Relaxed structures: Nb3WO8

A uniaxial stress strained Nb3WO8 along [010]. Positive strain is tensile. Indices refer to the conventional cell of the ordered crystal (Immm). On the tetragonal axes of the simpler crystal in which Nb and W aren't told apart, [010] is of the type <110>. The atoms and the rest of the lattice relaxed, so that the only stress is the imposed one.

Nb3WO8 (Immm), unstable to distortion according to a learned potential, relaxed in SCAN (VASP):
{"group": "Immm", "cell": {"a": 5.746, "b": 7.01, "c": 7.017}, "sites": [["Nb", "2d", 0, 0.5, 0], ["Nb", "4e", 0.2353, 0, 0], ["O", "4i", 0, 0, 0.2263], ["O", "4j", 0, 0.5, 0.2868], ["O", "8n", 0.2392, 0.2108, 0.5], ["W", "2c", 0, 0, 0.5]]}

Nb3WO8 (Immm), -0.5% uniaxial strain along [010], relaxed in PBEsol (VASP):
{"group": "Immm", "cell": {"a": 5.674, "b": 6.932, "c": 6.987}, "sites": [["Nb", "2c", 0, 0, 0.5], ["Nb", "4e", 0.2482, 0, 0], ["O", "4g", 0, 0.2173, 0], ["O", "4h", 0, 0.2867, 0.5], ["O", "8m", 0.2431, 0.5, 0.2114], ["W", "2d", 0, 0.5, 0]]}

Nb3WO8 (Immm), -1% uniaxial strain along [010], relaxed in PBEsol (VASP):
{"group": "Immm", "cell": {"a": 5.689, "b": 6.897, "c": 6.984}, "sites": [["Nb", "2c", 0, 0, 0.5], ["Nb", "4e", 0.248, 0, 0], ["O", "4g", 0, 0.2168, 0], ["O", "4h", 0, 0.2871, 0.5], ["O", "8m", 0.2431, 0.5, 0.2112], ["W", "2d", 0, 0.5, 0]]}

Nb3WO8 (Immm), -1.5% uniaxial strain along [010], relaxed in PBEsol (VASP):
{"group": "Immm", "cell": {"a": 5.708, "b": 6.862, "c": 6.978}, "sites": [["Nb", "2c", 0, 0, 0.5], ["Nb", "4e", 0.2478, 0, 0], ["O", "4g", 0, 0.2162, 0], ["O", "4h", 0, 0.2877, 0.5], ["O", "8m", 0.2431, 0.5, 0.2109], ["W", "2d", 0, 0.5, 0]]}

Nb3WO8 (Immm), -1.5% uniaxial strain along [010], relaxed in SCAN (VASP):
{"group": "Immm", "cell": {"a": 5.796, "b": 6.912, "c": 6.997}, "sites": [["Nb", "2c", 0, 0, 0.5], ["Nb", "4e", 0.2337, 0, 0], ["O", "4g", 0, 0.2254, 0], ["O", "4h", 0, 0.2888, 0.5], ["O", "8m", 0.2395, 0.5, 0.2099], ["W", "2d", 0, 0.5, 0]]}

Nb3WO8 (Immm), -1.5% uniaxial strain along [010], other dimensions held, relaxed in PBEsol (VASP):
{"group": "Immm", "cell": {"a": 5.659, "b": 6.862, "c": 6.99}, "sites": [["Nb", "2c", 0, 0, 0.5], ["Nb", "4e", 0.2483, 0, 0], ["O", "4g", 0, 0.2168, 0], ["O", "4h", 0, 0.2869, 0.5], ["O", "8m", 0.2432, 0.5, 0.2118], ["W", "2d", 0, 0.5, 0]]}
